Relaxed structures: Sn3Ge7Si2

One point defect at a time was put into Sn3Ge7Si2: Ge vacancy (site 2 of 7); Ge-on-Sn antisite (next to 1 Ge and 3 Sn); Ge-on-Sn antisite (next to 1 Si and 3 Sn). The perfect cell has 36 atoms. Its lattice was held, and the atoms relaxed.

A neutral Ge vacancy (site 2 of 7) in Sn3Ge7Si2 (P3m1), 36-atom cell, relaxed in r2SCAN:
{"group": "P31m", "cell": {"a": 7.123, "c": 20.65}, "sites": [["Ge", "1a", 0, 0, 0.0074], ["Ge", "1a", 0, 0, 0.3631], ["Ge", "1a", 0, 0, 0.484], ["Ge", "2b", "1/3", "2/3", 0.0011], ["Ge", "2b", "1/3", "2/3", 0.3664], ["Ge", "2b", "1/3", "2/3", 0.4884], ["Ge", "2b", "1/3", "2/3", 0.8132], ["Ge", "3c", 0, 0.6724, 0.527], ["Ge", "3c", 0, 0.6731, 0.9626], ["Ge", "3c", 0, 0.6909, 0.84], ["Si", "3c", 0, 0.6649, 0.3283], ["Si", "3c", 0, 0.6824, 0.6451], ["Sn", "1a", 0, 0, 0.1365], ["Sn", "1a", 0, 0, 0.7118], ["Sn", "2b", "1/3", "2/3", 0.1313], ["Sn", "2b", "1/3", "2/3", 0.6852], ["Sn", "3c", 0, 0.6617, 0.2013]]}

A neutral Ge vacancy (site 2 of 7) in Sn3Ge7Si2 (P3m1), 36-atom cell, relaxed in PBEsol:
{"group": "P31m", "cell": {"a": 7.108, "c": 20.591}, "sites": [["Ge", "1a", 0, 0, 0.0075], ["Ge", "1a", 0, 0, 0.3627], ["Ge", "1a", 0, 0, 0.4839], ["Ge", "2b", "1/3", "2/3", 0.3673], ["Ge", "2b", "1/3", "2/3", 0.4897], ["Ge", "2b", "1/3", "2/3", 0.8142], ["Ge", "2b", "1/3", "2/3", 0.9982], ["Ge", "3c", 0, 0.6732, 0.5279], ["Ge", "3c", 0, 0.6754, 0.9609], ["Ge", "3c", 0, 0.7011, 0.8376], ["Si", "3c", 0, 0.664, 0.3291], ["Si", "3c", 0, 0.6873, 0.6462], ["Sn", "1a", 0, 0, 0.1369], ["Sn", "1a", 0, 0, 0.7175], ["Sn", "2b", "1/3", "2/3", 0.129], ["Sn", "2b", "1/3", "2/3", 0.6856], ["Sn", "3c", 0, 0.6586, 0.2019]]}

A neutral Ge-on-Sn antisite (next to 1 Ge and 3 Sn) in Sn3Ge7Si2 (P3m1), 36-atom cell, relaxed in r2SCAN:
{"group": "P31m", "cell": {"a": 7.123, "c": 20.65}, "sites": [["Ge", "1a", 0, 0, 0.0173], ["Ge", "1a", 0, 0, 0.1391], ["Ge", "1a", 0, 0, 0.362], ["Ge", "1a", 0, 0, 0.4825], ["Ge", "1a", 0, 0, 0.8131], ["Ge", "2b", "1/3", "2/3", 0.0108], ["Ge", "2b", "1/3", "2/3", 0.3595], ["Ge", "2b", "1/3", "2/3", 0.4808], ["Ge", "2b", "1/3", "2/3", 0.8148], ["Ge", "3c", 0, 0.6658, 0.5207], ["Ge", "3c", 0, 0.6688, 0.8531], ["Ge", "3c", 0, 0.6691, 0.9742], ["Si", "3c", 0, 0.6657, 0.6385], ["Si", "3c", 0, 0.6695, 0.324], ["Sn", "1a", 0, 0, 0.6836], ["Sn", "2b", "1/3", "2/3", 0.1384], ["Sn", "2b", "1/3", "2/3", 0.685], ["Sn", "3c", 0, 0.6821, 0.1974]]}

A neutral Ge-on-Sn antisite (next to 1 Ge and 3 Sn) in Sn3Ge7Si2 (P3m1), 36-atom cell, relaxed in PBEsol:
{"group": "P31m", "cell": {"a": 7.108, "c": 20.591}, "sites": [["Ge", "1a", 0, 0, 0.0165], ["Ge", "1a", 0, 0, 0.1382], ["Ge", "1a", 0, 0, 0.3624], ["Ge", "1a", 0, 0, 0.483], ["Ge", "1a", 0, 0, 0.8127], ["Ge", "2b", "1/3", "2/3", 0.0101], ["Ge", "2b", "1/3", "2/3", 0.3598], ["Ge", "2b", "1/3", "2/3", 0.4811], ["Ge", "2b", "1/3", "2/3", 0.8146], ["Ge", "3c", 0, 0.6656, 0.5207], ["Ge", "3c", 0, 0.6687, 0.8526], ["Ge", "3c", 0, 0.6693, 0.9737], ["Si", "3c", 0, 0.6655, 0.6385], ["Si", "3c", 0, 0.6694, 0.3249], ["Sn", "1a", 0, 0, 0.6835], ["Sn", "2b", "1/3", "2/3", 0.1378], ["Sn", "2b", "1/3", "2/3", 0.685], ["Sn", "3c", 0, 0.6825, 0.1986]]}

A neutral Ge-on-Sn antisite (next to 1 Si and 3 Sn) in Sn3Ge7Si2 (P3m1), 36-atom cell, relaxed in r2SCAN:
{"group": "P31m", "cell": {"a": 7.123, "c": 20.65}, "sites": [["Ge", "1a", 0, 0, 0.2005], ["Ge", "1a", 0, 0, 0.5212], ["Ge", "1a", 0, 0, 0.8512], ["Ge", "1a", 0, 0, 0.9717], ["Ge", "2b", "1/3", "2/3", 0.5195], ["Ge", "2b", "1/3", "2/3", 0.8533], ["Ge", "2b", "1/3", "2/3", 0.9748], ["Ge", "3c", 0, 0.33, 0.0125], ["Ge", "3c", 0, 0.3312, 0.3597], ["Ge", "3c", 0, 0.3313, 0.4808], ["Ge", "3c", 0, 0.3345, 0.8137], ["Si", "1a", 0, 0, 0.3193], ["Si", "1a", 0, 0, 0.6389], ["Si", "2b", "1/3", "2/3", 0.3254], ["Si", "2b", "1/3", "2/3", 0.6374], ["Sn", "2b", "1/3", "2/3", 0.2], ["Sn", "3c", 0, 0.317, 0.1414], ["Sn", "3c", 0, 0.3345, 0.684]]}

A neutral Ge-on-Sn antisite (next to 1 Si and 3 Sn) in Sn3Ge7Si2 (P3m1), 36-atom cell, relaxed in PBEsol:
{"group": "P31m", "cell": {"a": 7.108, "c": 20.591}, "sites": [["Ge", "1a", 0, 0, 0.2017], ["Ge", "1a", 0, 0, 0.5214], ["Ge", "1a", 0, 0, 0.8505], ["Ge", "1a", 0, 0, 0.9712], ["Ge", "2b", "1/3", "2/3", 0.5195], ["Ge", "2b", "1/3", "2/3", 0.8529], ["Ge", "2b", "1/3", "2/3", 0.9743], ["Ge", "3c", 0, 0.3301, 0.0118], ["Ge", "3c", 0, 0.3311, 0.36], ["Ge", "3c", 0, 0.3313, 0.4812], ["Ge", "3c", 0, 0.3346, 0.8135], ["Si", "1a", 0, 0, 0.3202], ["Si", "1a", 0, 0, 0.6391], ["Si", "2b", "1/3", "2/3", 0.3262], ["Si", "2b", "1/3", "2/3", 0.6374], ["Sn", "2b", "1/3", "2/3", 0.201], ["Sn", "3c", 0, 0.3165, 0.1406], ["Sn", "3c", 0, 0.3346, 0.684]]}
